Na3Ag3NiO4 (P63mc)

The starting structure is that of Na6ZnO4 (P63mc), with Zn replaced by Ni, and the Na on one of its sites replaced by Ag.

Method
VASP relaxed the atoms and the lattice in PBE+U, with PBE PAW potentials (O, Na_pv, Ni_pv, Ag), a 520 eV cutoff, Gaussian smearing of 0.05 eV, U = 6.2 eV on Ni d and 4×4×4 k-points along the computed cell's own vectors. r2SCAN was run once at that geometry, with no U, from the same starting spins. The spins are collinear and spin–orbit coupling is left out, so no moment has an orbital part. An atom's moment is the part within a sphere round it, so the atoms' moments needn't add up to the cell's. In a test, such moments on V to Ni lay typically 0.2 to 0.4 μB from measured ordered moments. In a test, a search of spin orders like the one below ended with antiparallel spins for three in four known antiferromagnets, and with parallel ones for seven in eight ferromagnets.

Computing times, on virtual CPUs of a shared server
Method | k-points | Work | Runs | Total CPU time
PBE+U (VASP) | 4×4×4 | 1 cell of 22 atoms, relaxed | 17 | 7.7 h
r2SCAN (VASP) | 4×4×4 | 1 cell of 22 atoms, fixed geometry | 1 | 66 min
A total includes any relaxation, mostly from another method's geometry, and further runs for band edges, spin states, other properties or references, whose cells and meshes can differ.

A machine-learned potential finds that the relaxed structure, once disturbed, distorts and gains about 46 meV per atom or more. The atoms moved far, or the cell changed much in shape, as it relaxed. So its bonds may not be those of the starting structure. In a metal, r2SCAN tends to overstate moments. The PBE+U formation energy is against the pure elements, each relaxed by the same method but with no U on Ni. It includes the fitted corrections of Wang et al. (2021) that the Materials Project uses: −0.687 eV for each O and −2.541 eV for each Ni. In a test on known compounds, such values lay typically 0.05 eV per atom from measured enthalpies, and over 0.18 in one case of ten. It doesn't show whether the crystal is stable against other compounds.

Structure
The crystal is hexagonal (P63mc). Its 22-atom cell in fractional coordinates:
a, b, c = 8.799, 8.799, 5.405 Å; α, β, γ = 90°, 90°, 120°
O 0.7773 0.5547 0.8024
O 0.2227 0.7773 0.3024
O 0.6667 0.3333 0.3255
O 0.3333 0.6667 0.8255
O 0.2227 0.4453 0.3024
O 0.7773 0.2227 0.8024
O 0.4453 0.2227 0.8024
O 0.5547 0.7773 0.3024
Na 0.4555 0.5445 0.5932
Na 0.5445 0.0891 0.0932
Na 0.4555 0.9109 0.5932
Na 0.5445 0.4555 0.0932
Na 0.9109 0.4555 0.0932
Na 0.0891 0.5445 0.5932
Ni 0.3333 0.6667 0.1508
Ni 0.6667 0.3333 0.6508
Ag 0.8978 0.7955 0.621
Ag 0.1022 0.8978 0.121
Ag 0.7955 0.8978 0.121
Ag 0.2045 0.1022 0.621
Ag 0.8978 0.1022 0.621
Ag 0.1022 0.2045 0.121

Spin moments in μB, in the same order of atoms:
PBE+U: −0.09 0.09 −0.27 0.27 0.09 −0.09 −0.09 0.09 0.00 0.00 0.00 0.00 0.00 0.00 1.97 −1.97 0.00 0.00 0.00 0.00 0.00 0.00
r2SCAN: −0.14 0.14 −0.32 0.32 0.14 −0.14 −0.14 0.14 0.00 0.00 0.00 0.00 0.00 0.00 1.77 −1.77 0.00 0.00 0.00 0.00 0.00 0.00

Results
Property | Method and value
Net spin moment of the 22-atom cell | PBE+U gives 0.00 μB, r2SCAN gives 0.00 μB
Formation energy | PBE+U gives −0.869 eV/atom
Volume | PBE+U gives 16.47 Å³ per atom

In PBE+U the state given has antiparallel spins that cancel, and no gap or one of under 0.1 eV. Its spins started with sizes of 3 μB on Ni. The crystal was first relaxed from a start with parallel spins, and one other pattern of signs was then tried at that geometry. That lay 10 meV per atom of Ni below the first state, so it was relaxed in its turn and is the one given. The first had parallel spins, with a net moment of 5.50 μB for this cell. An order that wasn't tried may lie lower. The relaxation kept the symmetry of the atoms and their starting spins. Any distortions of under 0.02 Å were then averaged out.